Hf2Sn2S3Te4Se (Pm)

This crystal was built from Hf2Sn2S3Se5 (Pm; itself made from HfSe2 by substitution) by replacing 80% of the Se by Te in an ordered pattern.

r2SCAN+D3(BJ): meta-GGA DFT (VASP), gave the structure
PBE+D3(BJ): plane-wave DFT (VASP), relaxed for itself

Computing times, on virtual CPUs of a shared server
Method | k-points | One run
r2SCAN+D3(BJ) (VASP) | 5×9×3 | not given
r2SCAN+D3(BJ) (GPAW) | 5×9×3 | 6.7 min on 8 CPUs
PBE+D3(BJ) (VASP) | 5×9×3 | not given
One run is the wall time to compute the 12-atom cell from scratch, at fixed geometry with those k-points, plus any analysis of its bands, orbitals and charges, which differs between methods.

The density of states is a broadened average over interpolated bands, and can be 20% or more from the value at the Fermi level itself. The formation energy's elemental references include the S8 molecule.

The crystal is monoclinic (Pm). Its primitive cell in fractional coordinates:
a, b, c = 6.846, 3.791, 13.088 Å; α, β, γ = 90°, 89.2°, 90°
S 0.3348 0 0.8818
S 0.8317 0.5 0.8855
S 0.834 0.5 0.3909
Te 0.1986 0.5 0.6334
Te 0.1944 0.5 0.1273
Te 0.644 0 0.6307
Te 0.6406 0 0.125
Se 0.3303 0 0.3752
Sn 0.9882 0 0.0004
Sn 0.9935 0 0.5053
Hf 0.5009 0.5 0.9685
Hf 0.509 0.5 0.4758

Its r2SCAN+D3(BJ) energy of mixing from Hf2Sn2S3Se5 and Hf2Sn2S3Te5 in the Pm structure is −7 meV/atom.

Property | Method and value
Formation energy (eV/atom) | r2SCAN+D3(BJ) gives −0.805, PBE+D3(BJ) gives −0.702
Volume per atom (Å³) | r2SCAN+D3(BJ) gives 28.30, PBE+D3(BJ) gives 27.50
Density of states within 0.4 eV of E_F (states/eV per atom) | r2SCAN+D3(BJ) gives 0.25, PBE+D3(BJ) gives 0.30

It has no band gap in r2SCAN+D3(BJ).